Trigonal HfVZr3S10 from first principles

This crystal was built from HfVSn3S10 (P3m1; itself made from SnS2 by substitution) by replacing Sn by Zr.

How was it computed?
Structure relaxed by r2SCAN+D3(BJ) in the program VASP. Relaxed separately: rev-vdW-DF2 (VASP).

Computing times, on virtual CPUs of a shared Intel Xeon server
Method | k-points | One run
r2SCAN+D3(BJ) (VASP) | 10×10×1 | not given
rev-vdW-DF2 (VASP) | 10×10×1 | not given
PBE0-1/3 (VASP) | 6×6×1 | not given
HSE06+D3(BJ) (VASP) | 6×6×1 | not given
PBEsol+DMFT (w2dynamics) | 10×10×1 | 9.4 min on 8 CPUs
One run is the wall time to compute the 15-atom cell from scratch, at fixed geometry with those k-points, plus any analysis of its bands, orbitals and charges, which differs between methods. DMFT's k-points and times are for primitive cells, which can have fewer atoms, and one run covers its bands and all the iterations of its loop.

The formation energy's elemental references include the S8 molecule. The spins were started parallel, and another order may lie lower.

Where are the atoms?
data_HfVZr3S10
_symmetry_space_group_name_H-M 'P3m1'
_symmetry_Int_Tables_number 156
_cell_length_a 3.601
_cell_length_b 3.601
_cell_length_c 28.79
_cell_angle_alpha 90
_cell_angle_beta 90
_cell_angle_gamma 120
loop_
_atom_site_label
_atom_site_fract_x
_atom_site_fract_y
_atom_site_fract_z
S1 0.3333 0.6667 0.0439
S2 0.6667 0.3333 0.1426
S3 0.3333 0.6667 0.2449
S4 0.6667 0.3333 0.3478
S5 0.3333 0.6667 0.4479
S6 0.6667 0.3333 0.5509
S7 0.3333 0.6667 0.6532
S8 0.6667 0.3333 0.7552
S9 0.3333 0.6667 0.8575
S10 0.6667 0.3333 0.9561
V1 0 0 0
Zr1 0 0 0.1937
Zr2 0 0 0.6021
Zr3 0 0 0.8063
Hf1 0 0 0.3978

Hf has 6 S at 2.53 Å; Zr has 6 S at 2.55 Å; V has 6 S at 2.43 Å.

What does the calculation predict?
Formation energy (eV/atom): r2SCAN+D3(BJ) gives −1.673, rev-vdW-DF2 gives −1.533
Spin moment per atom (μB): r2SCAN+D3(BJ) gives 0.07, rev-vdW-DF2 gives 0.07
Volume per atom (Å³): r2SCAN+D3(BJ) gives 21.56, rev-vdW-DF2 gives 21.24

It has no band gap in r2SCAN+D3(BJ). Dynamical mean-field theory (PBEsol+DMFT in w2dynamics; U = 4.9 eV and J = 0.64 eV on V d; a static U of 3 eV on S p) describes the paramagnet at 600 K. Such results depend on U and J, and some true Mott insulators stay metals. The paramagnet is a metal whose quasiparticles are damped, so its mass enhancement is rough. It has a mass enhancement of 2.0 and unscreened d moments of up to 1.1 μB.